Relaxed structures: Ni6GaSi

In Ni6GaSi, a fraction x of the Ga atoms was replaced by Al. Every composition used one cell of 16 atoms with 2 of these sites, and the atoms and the lattice relaxed.

Ni6GaSi (P4/mmm), relaxed in LDA (Quantum ESPRESSO):
{"group": "P4/mmm", "cell": {"a": 3.459, "c": 6.917}, "sites": [["Ga", "1a", 0, 0, 0], ["Ni", "1c", 0.5, 0.5, 0], ["Ni", "1d", 0.5, 0.5, 0.5], ["Ni", "4i", 0, 0.5, 0.2576], ["Si", "1b", 0, 0, 0.5]]}

Ni6GaSi (P4/mmm), relaxed in revTPSS (VASP):
{"group": "P4/mmm", "cell": {"a": 3.488, "c": 6.974}, "sites": [["Ga", "1a", 0, 0, 0], ["Ni", "1c", 0.5, 0.5, 0], ["Ni", "1d", 0.5, 0.5, 0.5], ["Ni", "4i", 0, 0.5, 0.2575], ["Si", "1b", 0, 0, 0.5]]}

Ni12AlGaSi2 (I4/mmm), relaxed in revTPSS (VASP):
{"group": "I4/mmm", "cell": {"a": 4.933, "c": 13.93}, "sites": [["Al", "2a", 0, 0, 0], ["Ga", "2b", 0, 0, 0.5], ["Ni", "4c", 0, 0.5, 0], ["Ni", "4d", 0, 0.5, 0.25], ["Ni", "16m", 0.2499, 0.2499, 0.1286], ["Si", "4e", 0, 0, 0.249]]}

Ni6AlSi (P4/mmm), relaxed in LDA (Quantum ESPRESSO):
{"group": "P4/mmm", "cell": {"a": 3.459, "c": 6.9}, "sites": [["Al", "1a", 0, 0, 0], ["Ni", "1c", 0.5, 0.5, 0], ["Ni", "1d", 0.5, 0.5, 0.5], ["Ni", "4i", 0, 0.5, 0.2569], ["Si", "1b", 0, 0, 0.5]]}

Ni6AlSi (P4/mmm), relaxed in revTPSS (VASP):
{"group": "P4/mmm", "cell": {"a": 3.487, "c": 6.957}, "sites": [["Al", "1a", 0, 0, 0], ["Ni", "1c", 0.5, 0.5, 0], ["Ni", "1d", 0.5, 0.5, 0.5], ["Ni", "4i", 0, 0.5, 0.257], ["Si", "1b", 0, 0, 0.5]]}
